Crystal record: C2Ge7Si3 (P3m1)

This crystal was derived from Sn2Ge7Si3 (P3m1; itself made from Ge by substitution) by replacing Sn by C.

How was it computed?
The geometry is from r2SCAN (500 eV cutoff) under symmetry constraints. Values from PBEsol follow a separate relaxation.

Computing times, on virtual CPUs of a shared AMD EPYC server
Method | k-points | One run
r2SCAN | 10×10×2 | 96 s on 1 CPU
PBEsol | 10×10×2 | 43 s on 1 CPU
HSE06 | 10×10×2 | 70 s on 8 CPUs
HISS | 10×10×2 | 76 s on 8 CPUs
One run is the wall time to compute the 12-atom cell from scratch, at fixed geometry with those k-points, plus any analysis of its bands, orbitals and charges, which differs between methods.

The formation energy's elemental references include diamond-cubic C. The hardness isn't simulated, but is estimated as 0.151 times the shear modulus, by Teter's empirical rule. In tests on known covalent crystals, that was typically within 20% of the measured hardness, and at times 50% off. It leaves out the hardening of real samples by alloying, dopants and other defects.

What does the calculation predict?
Formation energy (eV/atom): r2SCAN gives 0.425, PBEsol gives 0.419
Volume per atom (Å³): r2SCAN gives 18.31, PBEsol gives 18.17
Bulk modulus (GPa): PBEsol gives 89
Vickers hardness estimate (GPa): PBEsol gives 7.4

It has no band gap in r2SCAN. The tight-binding model GFN1-xTB disagrees on the volume per atom, giving 19.71 Å³.

What is known of its stability?
At 0 K, r2SCAN finds no imaginary vibration at the zone centre. In r2SCAN it is unstable against its elements.

Where are the atoms?
data_C2Ge7Si3
_symmetry_space_group_name_H-M 'P3m1'
_symmetry_Int_Tables_number 156
_cell_length_a 3.695
_cell_length_b 3.695
_cell_length_c 18.588
_cell_angle_alpha 90
_cell_angle_beta 90
_cell_angle_gamma 120
loop_
_atom_site_label
_atom_site_fract_x
_atom_site_fract_y
_atom_site_fract_z
Si1 0.6667 0.3333 0.161
Si2 0.6667 0.3333 0.3488
Si3 0.6667 0.3333 0.4753
Ge1 0.6667 0.3333 0.0332
Ge2 0.3333 0.6667 0.2108
Ge3 0.3333 0.6667 0.525
Ge4 0.6667 0.3333 0.6649
Ge5 0.3333 0.6667 0.8498
Ge6 0.6667 0.3333 0.7974
Ge7 0.3333 0.6667 0.9802
C1 0.3333 0.6667 0.3198
C2 0.3333 0.6667 0.6338